Relaxed structures: Hf2Zr3Ti3Si8

Hydrostatic pressure was applied to Hf2Zr3Ti3Si8. The atoms and the lattice relaxed at each pressure.

Hf2Zr3Ti3Si8 (Pmm2), unstable to distortion according to a learned potential, relaxed in r2SCAN (VASP):
{"group": "Pmm2", "cell": {"a": 3.745, "b": 7.527, "c": 9.545}, "sites": [["Hf", "1b", 0, 0.5, 0.0068], ["Hf", "1b", 0, 0.5, 0.5008], ["Si", "2g", 0, 0.2347, 0.2869], ["Si", "2g", 0, 0.2351, 0.806], ["Si", "2h", 0.5, 0.2411, 0.0175], ["Si", "2h", 0.5, 0.2483, 0.4897], ["Ti", "1a", 0, 0, 0.0484], ["Ti", "1c", 0.5, 0, 0.2844], ["Ti", "1c", 0.5, 0, 0.8075], ["Zr", "1a", 0, 0, 0.5538], ["Zr", "1d", 0.5, 0.5, 0.2509], ["Zr", "1d", 0.5, 0.5, 0.7533]]}

Hf2Zr3Ti3Si8 (Pmm2), unstable to distortion according to a learned potential, relaxed in PBEsol (VASP):
{"group": "Pmm2", "cell": {"a": 3.745, "b": 7.496, "c": 9.327}, "sites": [["Hf", "1b", 0, 0.5, 0.007], ["Hf", "1b", 0, 0.5, 0.5016], ["Si", "2g", 0, 0.2358, 0.2797], ["Si", "2g", 0, 0.236, 0.8011], ["Si", "2h", 0.5, 0.2393, 0.0228], ["Si", "2h", 0.5, 0.2473, 0.4953], ["Ti", "1a", 0, 0, 0.0485], ["Ti", "1c", 0.5, 0, 0.2852], ["Ti", "1c", 0.5, 0, 0.8073], ["Zr", "1a", 0, 0, 0.5547], ["Zr", "1d", 0.5, 0.5, 0.2517], ["Zr", "1d", 0.5, 0.5, 0.7521]]}

Hf2Zr3Ti3Si8 (Pmm2), at 3 GPa, relaxed in r2SCAN (VASP):
{"group": "Pmm2", "cell": {"a": 3.727, "b": 7.496, "c": 9.394}, "sites": [["Hf", "1b", 0, 0.5, 0.0075], ["Hf", "1b", 0, 0.5, 0.5015], ["Si", "2g", 0, 0.235, 0.2853], ["Si", "2g", 0, 0.2352, 0.8054], ["Si", "2h", 0.5, 0.2408, 0.0178], ["Si", "2h", 0.5, 0.2479, 0.4913], ["Ti", "1a", 0, 0, 0.0486], ["Ti", "1c", 0.5, 0, 0.284], ["Ti", "1c", 0.5, 0, 0.8064], ["Zr", "1a", 0, 0, 0.5542], ["Zr", "1d", 0.5, 0.5, 0.2511], ["Zr", "1d", 0.5, 0.5, 0.7531]]}

Hf2Zr3Ti3Si8 (Pmm2), at 3 GPa, relaxed in PBEsol (VASP):
{"group": "Pmm2", "cell": {"a": 3.728, "b": 7.469, "c": 9.185}, "sites": [["Hf", "1b", 0, 0.5, 0.0081], ["Hf", "1b", 0, 0.5, 0.5028], ["Si", "2g", 0, 0.236, 0.279], ["Si", "2g", 0, 0.2361, 0.8003], ["Si", "2h", 0.5, 0.2391, 0.0222], ["Si", "2h", 0.5, 0.2471, 0.4974], ["Ti", "1a", 0, 0, 0.048], ["Ti", "1c", 0.5, 0, 0.2846], ["Ti", "1c", 0.5, 0, 0.8053], ["Zr", "1a", 0, 0, 0.5539], ["Zr", "1d", 0.5, 0.5, 0.2525], ["Zr", "1d", 0.5, 0.5, 0.753]]}

Hf2Zr3Ti3Si8 (Pmm2), at 6 GPa, relaxed in r2SCAN (VASP):
{"group": "Pmm2", "cell": {"a": 3.711, "b": 7.466, "c": 9.263}, "sites": [["Hf", "1b", 0, 0.5, 0.0083], ["Hf", "1b", 0, 0.5, 0.5023], ["Si", "2g", 0, 0.2352, 0.284], ["Si", "2g", 0, 0.2353, 0.8046], ["Si", "2h", 0.5, 0.2404, 0.0182], ["Si", "2h", 0.5, 0.2476, 0.4928], ["Ti", "1a", 0, 0, 0.0485], ["Ti", "1c", 0.5, 0, 0.2834], ["Ti", "1c", 0.5, 0, 0.8052], ["Zr", "1a", 0, 0, 0.554], ["Zr", "1d", 0.5, 0.5, 0.2516], ["Zr", "1d", 0.5, 0.5, 0.7533]]}

Hf2Zr3Ti3Si8 (Pmm2), at 6 GPa, relaxed in PBEsol (VASP):
{"group": "Pmm2", "cell": {"a": 3.714, "b": 7.454, "c": 9.034}, "sites": [["Hf", "1b", 0, 0.5, 0.0097], ["Hf", "1b", 0, 0.5, 0.5048], ["Si", "2g", 0, 0.2364, 0.7988], ["Si", "2g", 0, 0.2364, 0.2776], ["Si", "2h", 0.5, 0.2385, 0.0225], ["Si", "2h", 0.5, 0.2468, 0.5001], ["Ti", "1a", 0, 0, 0.0465], ["Ti", "1c", 0.5, 0, 0.2835], ["Ti", "1c", 0.5, 0, 0.8028], ["Zr", "1a", 0, 0, 0.552], ["Zr", "1d", 0.5, 0.5, 0.254], ["Zr", "1d", 0.5, 0.5, 0.7547]]}

Hf2Zr3Ti3Si8 (Pmm2), at 9 GPa, relaxed in r2SCAN (VASP) (doubtful: the cell's symmetry or starting geometry may have kept it from a lower structure):
{"group": "Pmm2", "cell": {"a": 3.738, "b": 7.601, "c": 8.719}, "sites": [["Hf", "1b", 0, 0.5, 0.0252], ["Hf", "1b", 0, 0.5, 0.5252], ["Si", "2g", 0, 0.2392, 0.7841], ["Si", "2g", 0, 0.2393, 0.2669], ["Si", "2h", 0.5, 0.2373, 0.0254], ["Si", "2h", 0.5, 0.2472, 0.5251], ["Ti", "1a", 0, 0, 0.0255], ["Ti", "1c", 0.5, 0, 0.2683], ["Ti", "1c", 0.5, 0, 0.7827], ["Zr", "1a", 0, 0, 0.5256], ["Zr", "1d", 0.5, 0.5, 0.2728], ["Zr", "1d", 0.5, 0.5, 0.7777]]}

Hf2Zr3Ti3Si8 (Pmm2), at 9 GPa, relaxed in PBEsol (VASP):
{"group": "Pmm2", "cell": {"a": 3.724, "b": 7.572, "c": 8.601}, "sites": [["Hf", "1b", 0, 0.5, 0.0254], ["Hf", "1b", 0, 0.5, 0.5254], ["Si", "2g", 0, 0.239, 0.2672], ["Si", "2g", 0, 0.239, 0.7836], ["Si", "2h", 0.5, 0.2367, 0.0254], ["Si", "2h", 0.5, 0.2467, 0.5253], ["Ti", "1a", 0, 0, 0.0254], ["Ti", "1c", 0.5, 0, 0.2688], ["Ti", "1c", 0.5, 0, 0.7821], ["Zr", "1a", 0, 0, 0.5254], ["Zr", "1d", 0.5, 0.5, 0.2732], ["Zr", "1d", 0.5, 0.5, 0.7776]]}

Hf2Zr3Ti3Si8 (started in Pmm2), at 12 GPa, relaxed in r2SCAN (VASP):
{"group": "Pmmm", "cell": {"a": 3.726, "b": 7.577, "c": 8.612}, "sites": [["Hf", "1e", 0, 0.5, 0], ["Hf", "1g", 0, 0.5, 0.5], ["Si", "2o", 0.5, 0.2373, 0], ["Si", "2p", 0.5, 0.2469, 0.5], ["Si", "4u", 0, 0.2393, 0.2414], ["Ti", "1a", 0, 0, 0], ["Ti", "2s", 0.5, 0, 0.2431], ["Zr", "1c", 0, 0, 0.5], ["Zr", "2t", 0.5, 0.5, 0.2476]]}

Hf2Zr3Ti3Si8 (started in Pmm2), at 12 GPa, relaxed in PBEsol (VASP):
{"group": "Pmmm", "cell": {"a": 3.709, "b": 7.545, "c": 8.517}, "sites": [["Hf", "1e", 0, 0.5, 0], ["Hf", "1g", 0, 0.5, 0.5], ["Si", "2o", 0.5, 0.2367, 0], ["Si", "2p", 0.5, 0.2465, 0.5], ["Si", "4u", 0, 0.2391, 0.2419], ["Ti", "1a", 0, 0, 0], ["Ti", "2s", 0.5, 0, 0.2435], ["Zr", "1c", 0, 0, 0.5], ["Zr", "2t", 0.5, 0.5, 0.2479]]}
